Relaxed structures: In3BAs4

The amount of Fe in In3BAs4 was varied, by putting it in place of one In atom (site 2 of 3) in cells of 32 and 16 atoms. In each cell the atoms and the lattice relaxed.

Fe substituting for In (site 2 of 3) in In3BAs4 (Pm), 8.33% Fe, spin-polarized, relaxed in PBE (VASP):
32
Lattice="-6.7894 0 7.2183 6.805 0 7.2298 -6.7972 7.9702 -0.0057" pbc="T T T"
As -4.058 5.982 1.511
As -1.266 0.014 2.418
B -3.377 3.965 2.449
As -1.266 3.971 2.418
As -4.14 4.018 4.421
As 2.733 0.209 4.465
In 0.096 0.015 4.653
In -6.784 3.928 4.684
In 0.096 3.97 4.653
In -3.334 1.993 6
Fe 3.37 1.993 6.033
In -10.149 5.891 6.023
In -3.352 6.064 6.029
As -0.715 1.993 6.111
As -7.504 5.981 6.085
As -0.707 5.974 6.091
In -6.767 1.993 8.473
In 0.13 1.993 8.574
As 2.811 1.993 8.594
In -6.735 5.968 8.572
In 0.062 5.987 8.578
As -4.068 1.993 8.679
As -4.05 5.973 8.735
As -1.251 0.013 9.625
As -1.251 3.972 9.625
B -3.36 0.035 9.688
B 3.428 0.021 9.679
B -3.36 3.95 9.688
As -4.133 7.938 11.645
As -4.056 3.777 11.683
In 0.021 0.058 11.914
As -1.044 1.993 13.311

Fe substituting for In (site 2 of 3) in In3BAs4 (Pm), 16.7% Fe, spin-polarized, relaxed in PBE (VASP):
16
Lattice="-6.7969 3.8677 -0.0081 6.7969 3.8677 0.0081 -0.0103 3.8677 -7.2326" pbc="T T T"
In 0.043 5.802 -6.018
As -3.996 5.802 -5.852
As 2.725 5.802 -5.766
In 0.126 9.669 -5.835
As -1.28 3.892 -4.784
B -3.393 7.726 -4.789
As -1.28 7.711 -4.784
B 3.404 7.745 -4.781
As 2.713 4.016 -2.771
As 2.713 7.587 -2.771
In 0.078 3.82 -2.549
In 0.078 7.783 -2.549
In -3.303 5.802 -1.2
Fe 3.336 5.802 -1.201
As -1.088 1.934 -1.143
As -0.686 5.802 -1.067
